Relaxed structures: Tl2PtCl6

Films of Tl2PtCl6 with (111) faces were cut to different thicknesses. Each has the bulk's composition, and bare surfaces. The in-plane lattice was held at the bulk's, and all atoms relaxed.

Tl2PtCl6 (Fm-3m), relaxed in HSE06:
{"group": "Fm-3m", "cell": {"a": 10.016}, "sites": [["Cl", "24e", 0, 0, 0.2314], ["Pt", "4a", 0, 0, 0], ["Tl", "8c", 0.25, 0.25, 0.25]]}

Tl2PtCl6 (Fm-3m), relaxed in r2SCAN+SOC:
{"group": "Fm-3m", "cell": {"a": 9.835}, "sites": [["Cl", "24e", 0, 0, 0.237], ["Pt", "4a", 0, 0, 0], ["Tl", "8c", 0.25, 0.25, 0.25]]}

The (111) surface of Tl2PtCl6 (Fm-3m), 5.6 Å film, relaxed in HSE06:
9
Lattice="7.0863 0 0 -3.5432 6.137 0 0 0 15.8" pbc="T T F"
Cl 3.543 0.144 6.568
Cl 1.896 2.997 6.568
Cl 5.19 2.997 6.568
Tl 0 0 6.828
Pt 3.543 2.046 7.9
Tl 0 4.091 8.972
Cl 1.896 1.095 9.232
Cl 5.19 1.095 9.232
Cl 3.543 3.947 9.232

The (111) surface of Tl2PtCl6 (Fm-3m), 5.6 Å film, relaxed in PBEsol:
9
Lattice="6.8559 0 0 -3.428 5.9374 0 0 0 15.8" pbc="T T F"
Cl 3.428 0.083 6.567
Cl 1.786 2.927 6.567
Cl 5.07 2.927 6.567
Tl 0 0 6.852
Pt 3.428 1.979 7.9
Tl 0 3.958 8.948
Cl 1.786 1.031 9.233
Cl 5.07 1.031 9.233
Cl 3.428 3.875 9.233

The (111) surface of Tl2PtCl6 (Fm-3m), 5.6 Å film, relaxed in r2SCAN:
9
Lattice="6.9617 0 0 -3.4809 6.029 0 0 0 15.8" pbc="T T F"
Cl 3.481 0.099 6.56
Cl 1.826 2.965 6.56
Cl 5.135 2.965 6.56
Tl 0 0 6.815
Pt 3.481 2.01 7.9
Tl 0 4.019 8.985
Cl 1.826 1.054 9.24
Cl 5.135 1.054 9.24
Cl 3.481 3.92 9.24

The (111) surface of Tl2PtCl6 (Fm-3m), 11.2 Å film, relaxed in HSE06:
18
Lattice="7.0863 0 0 -3.5432 6.137 0 0 0 21.4" pbc="T T F"
Cl 3.543 0.144 6.467
Cl 1.896 2.997 6.467
Cl 5.19 2.997 6.467
Tl 0 0 6.681
Pt 3.543 2.046 7.786
Cl 1.9 1.097 9.132
Cl 5.186 1.097 9.132
Cl 3.543 3.943 9.132
Tl 0 4.091 9.103
Tl 3.543 2.046 12.297
Cl 0 2.194 12.268
Cl -1.643 5.04 12.268
Cl 1.643 5.04 12.268
Pt 0 4.091 13.614
Tl 0 0 14.719
Cl -1.647 3.14 14.933
Cl 1.647 3.14 14.933
Cl 0 5.993 14.933

The (111) surface of Tl2PtCl6 (Fm-3m), 11.2 Å film, relaxed in PBEsol:
18
Lattice="6.8559 0 0 -3.428 5.9374 0 0 0 21.4" pbc="T T F"
Cl 3.428 0.078 6.566
Cl 1.782 2.93 6.566
Cl 5.074 2.93 6.566
Tl 0 0 6.81
Pt 3.428 1.979 7.881
Cl 1.791 1.034 9.229
Cl 5.065 1.034 9.229
Cl 3.428 3.869 9.229
Tl 0 3.958 9.159
Tl 3.428 1.979 12.241
Cl 0 2.068 12.171
Cl -1.637 4.903 12.171
Cl 1.637 4.903 12.171
Pt 0 3.958 13.519
Tl 0 0 14.59
Cl -1.646 3.008 14.834
Cl 1.646 3.008 14.834
Cl 0 5.859 14.834

The (111) surface of Tl2PtCl6 (Fm-3m), 11.2 Å film, relaxed in r2SCAN:
18
Lattice="6.9617 0 0 -3.4809 6.029 0 0 0 21.4" pbc="T T F"
Cl 3.481 0.098 6.519
Cl 1.825 2.966 6.519
Cl 5.137 2.966 6.519
Tl 0 0 6.736
Pt 3.481 2.01 7.843
Cl 1.831 1.057 9.2
Cl 5.13 1.057 9.2
Cl 3.481 3.914 9.2
Tl 0 4.019 9.173
Tl 3.481 2.01 12.227
Cl 0 2.115 12.2
Cl -1.649 4.972 12.2
Cl 1.649 4.972 12.2
Pt 0 4.019 13.557
Tl 0 0 14.664
Cl -1.656 3.063 14.881
Cl 1.656 3.063 14.881
Cl 0 5.931 14.881

The (111) surface of Tl2PtCl6 (Fm-3m), 16.8 Å film, relaxed in HSE06:
27
Lattice="7.0863 0 0 -3.5432 6.137 0 0 0 27.0001" pbc="T T F"
Cl 3.543 0.144 6.381
Cl 1.896 2.996 6.381
Cl 5.19 2.996 6.381
Tl 0 0 6.59
Pt 3.543 2.046 7.699
Cl 1.901 1.097 9.047
Cl 5.186 1.097 9.047
Cl 3.543 3.942 9.047
Tl 0 4.091 9.059
Tl 3.543 2.046 12.116
Cl 0 2.197 12.163
Cl -1.641 5.038 12.163
Cl 1.641 5.038 12.163
Pt 0 4.091 13.5
Cl -1.641 3.144 14.837
Cl 1.641 3.144 14.837
Cl 0 5.986 14.837
Tl 0 0 14.884
Tl 0 4.091 17.941
Cl 1.643 0.948 17.953
Cl 5.444 0.948 17.953
Cl 3.543 4.24 17.953
Pt 0 0 19.301
Tl 3.543 2.046 20.411
Cl 0 1.901 20.619
Cl -1.896 5.186 20.619
Cl 1.896 5.186 20.619

The (111) surface of Tl2PtCl6 (Fm-3m), 16.8 Å film, relaxed in PBEsol:
27
Lattice="6.8559 0 0 -3.428 5.9374 0 0 0 27.0001" pbc="T T F"
Cl 3.428 0.078 6.566
Cl 1.782 2.93 6.566
Cl 5.074 2.93 6.566
Tl 0 0 6.806
Pt 3.428 1.979 7.88
Cl 1.792 1.035 9.23
Cl 5.064 1.035 9.23
Cl 3.428 3.868 9.23
Tl 0 3.958 9.196
Tl 3.428 1.979 12.162
Cl 0 2.067 12.166
Cl -1.638 4.904 12.166
Cl 1.638 4.904 12.166
Pt 0 3.958 13.5
Tl 0 0 14.838
Cl -1.638 3.013 14.834
Cl 1.638 3.013 14.834
Cl 0 5.85 14.834
Cl 1.636 0.945 17.77
Cl 5.22 0.945 17.77
Tl 0 3.958 17.804
Cl 3.428 4.048 17.77
Pt 0 0 19.12
Tl 3.428 1.979 20.194
Cl 0 1.901 20.434
Cl -1.782 4.987 20.434
Cl 1.782 4.987 20.434

The (111) surface of Tl2PtCl6 (Fm-3m), 16.8 Å film, relaxed in r2SCAN:
27
Lattice="6.9617 0 0 -3.4809 6.029 0 0 0 27.0001" pbc="T T F"
Cl 3.481 0.098 6.48
Cl 1.825 2.966 6.48
Cl 5.137 2.966 6.48
Tl 0 0 6.692
Pt 3.481 2.01 7.802
Cl 1.832 1.057 9.161
Cl 5.13 1.057 9.161
Cl 3.481 3.914 9.161
Tl 0 4.019 9.165
Tl 3.481 2.01 12.122
Cl 0 2.116 12.156
Cl -1.649 4.971 12.156
Cl 1.649 4.971 12.156
Pt 0 4.019 13.5
Cl -1.649 3.068 14.844
Cl 1.649 3.068 14.844
Cl 0 5.923 14.844
Tl 0 0 14.878
Cl 1.649 0.952 17.839
Cl 5.313 0.952 17.839
Tl 0 4.019 17.835
Cl 3.481 4.125 17.839
Pt 0 0 19.198
Tl 3.481 2.01 20.308
Cl 0 1.912 20.52
Cl -1.825 5.073 20.52
Cl 1.825 5.073 20.52

The (111) surface of Tl2PtCl6 (Fm-3m), 22.4 Å film, relaxed in HSE06:
36
Lattice="7.0863 0 0 -3.5432 6.137 0 0 0 32.6001" pbc="T T F"
Cl 3.543 0.145 6.338
Cl 1.897 2.996 6.338
Cl 5.189 2.996 6.338
Tl 0 0 6.547
Pt 3.543 2.046 7.655
Cl 1.901 1.098 9.003
Cl 5.185 1.098 9.003
Cl 3.543 3.942 9.003
Tl 0 4.091 9.022
Tl 3.543 2.046 12.037
Cl 0 2.198 12.091
Cl -1.64 5.038 12.091
Cl 1.64 5.038 12.091
Pt 0 4.091 13.426
Tl 0 0 14.849
Cl -1.64 3.145 14.764
Cl 1.64 3.145 14.764
Cl 0 5.985 14.764
Cl 1.64 0.947 17.836
Cl 5.447 0.947 17.836
Tl 0 4.091 17.751
Cl 3.543 4.244 17.836
Pt 0 0 19.174
Cl 0 1.893 20.509
Cl -1.904 5.19 20.509
Cl 1.904 5.19 20.509
Tl 3.543 2.046 20.563
Tl 0 0 23.578
Cl 3.543 0.15 23.597
Cl 1.901 2.994 23.597
Cl 5.185 2.994 23.597
Pt 3.543 2.046 24.945
Tl 0 4.091 26.053
Cl 1.897 1.095 26.262
Cl 5.189 1.095 26.262
Cl 3.543 3.946 26.262

The (111) surface of Tl2PtCl6 (Fm-3m), 22.4 Å film, relaxed in PBEsol:
36
Lattice="6.8559 0 0 -3.428 5.9374 0 0 0 32.6001" pbc="T T F"
Cl 3.428 0.078 6.573
Cl 1.782 2.93 6.573
Cl 5.074 2.93 6.573
Tl 0 0 6.81
Pt 3.428 1.979 7.886
Cl 1.792 1.035 9.237
Cl 5.064 1.035 9.237
Cl 3.428 3.868 9.237
Tl 0 3.958 9.205
Tl 3.428 1.979 12.153
Cl 0 2.067 12.168
Cl -1.638 4.904 12.168
Cl 1.638 4.904 12.168
Pt 0 3.958 13.501
Cl -1.637 3.013 14.838
Cl 1.637 3.013 14.838
Cl 0 5.849 14.838
Tl 0 0 14.885
Tl 0 3.958 17.715
Cl 1.637 0.945 17.762
Cl 5.219 0.945 17.762
Cl 3.428 4.047 17.762
Pt 0 0 19.099
Cl 0 1.891 20.432
Tl 3.428 1.979 20.447
Cl -1.79 4.992 20.432
Cl 1.79 4.992 20.432
Tl 0 0 23.395
Cl 3.428 0.09 23.363
Cl 1.792 2.924 23.363
Cl 5.064 2.924 23.363
Pt 3.428 1.979 24.714
Tl 0 3.958 25.79
Cl 1.782 1.029 26.027
Cl 5.074 1.029 26.027
Cl 3.428 3.88 26.027

The (111) surface of Tl2PtCl6 (Fm-3m), 22.4 Å film, relaxed in r2SCAN:
36
Lattice="6.9617 0 0 -3.4809 6.029 0 0 0 32.6001" pbc="T T F"
Cl 3.481 0.098 6.437
Cl 1.825 2.966 6.437
Cl 5.137 2.966 6.437
Tl 0 0 6.648
Pt 3.481 2.01 7.76
Cl 1.832 1.057 9.118
Cl 5.13 1.057 9.118
Cl 3.481 3.914 9.118
Tl 0 4.019 9.123
Tl 3.481 2.01 12.072
Cl 0 2.116 12.114
Cl -1.648 4.971 12.114
Cl 1.648 4.971 12.114
Pt 0 4.019 13.457
Cl -1.648 3.068 14.803
Cl 1.648 3.068 14.803
Cl 0 5.923 14.803
Tl 0 0 14.868
Tl 0 4.019 17.732
Cl 1.648 0.952 17.797
Cl 5.313 0.952 17.797
Cl 3.481 4.126 17.797
Pt 0 0 19.143
Cl 0 1.903 20.486
Tl 3.481 2.01 20.528
Cl -1.833 5.077 20.486
Cl 1.833 5.077 20.486
Tl 0 0 23.477
Cl 3.481 0.105 23.482
Cl 1.832 2.962 23.482
Cl 5.13 2.962 23.482
Pt 3.481 2.01 24.84
Tl 0 4.019 25.952
Cl 1.825 1.054 26.163
Cl 5.137 1.054 26.163
Cl 3.481 3.922 26.163

The (111) surface of Tl2PtCl6 (Fm-3m), 22.4 Å film, relaxed in r2SCAN+SOC:
36
Lattice="6.9538 0 0 -3.4769 6.0222 0 0 0 32.6001" pbc="T T F"
Cl 3.477 0.094 6.444
Cl 1.82 2.964 6.444
Cl 5.134 2.964 6.444
Tl 0 0 6.667
Pt 3.477 2.007 7.766
Cl 1.827 1.055 9.125
Cl 5.127 1.055 9.125
Cl 3.477 3.912 9.125
Tl 0 4.015 9.12
Tl 3.477 2.007 12.088
Cl 0 2.111 12.116
Cl -1.649 4.967 12.116
Cl 1.649 4.967 12.116
Pt 0 4.015 13.459
Cl -1.649 3.063 14.806
Cl 1.649 3.063 14.806
Cl 0 5.919 14.806
Tl 0 0 14.868
Tl 0 4.015 17.732
Cl 1.649 0.952 17.794
Cl 5.305 0.952 17.794
Cl 3.477 4.118 17.794
Pt 0 0 19.141
Cl 0 1.904 20.484
Tl 3.477 2.007 20.512
Cl -1.828 5.07 20.484
Cl 1.828 5.07 20.484
Tl 0 0 23.48
Cl 3.477 0.102 23.475
Cl 1.827 2.96 23.475
Cl 5.127 2.96 23.475
Pt 3.477 2.007 24.834
Tl 0 4.015 25.933
Cl 1.82 1.051 26.156
Cl 5.134 1.051 26.156
Cl 3.477 3.921 26.156
